Relaxed structures: Mo

In pure Mo, a fraction x of the Mo atoms was replaced by Ta. Every composition used one cell of 8 atoms, and the atoms and the lattice relaxed.

TaMo (Pm-3m), relaxed in LDA (GPAW):
{"group": "Pm-3m", "cell": {"a": 3.171}, "sites": [["Mo", "1b", 0.5, 0.5, 0.5], ["Ta", "1a", 0, 0, 0]]}

Ta3Mo (P4/mmm), relaxed in LDA (GPAW):
{"group": "P4/mmm", "cell": {"a": 4.541, "c": 3.209}, "sites": [["Mo", "1c", 0.5, 0.5, 0], ["Ta", "1a", 0, 0, 0], ["Ta", "2e", 0, 0.5, 0.5]]}
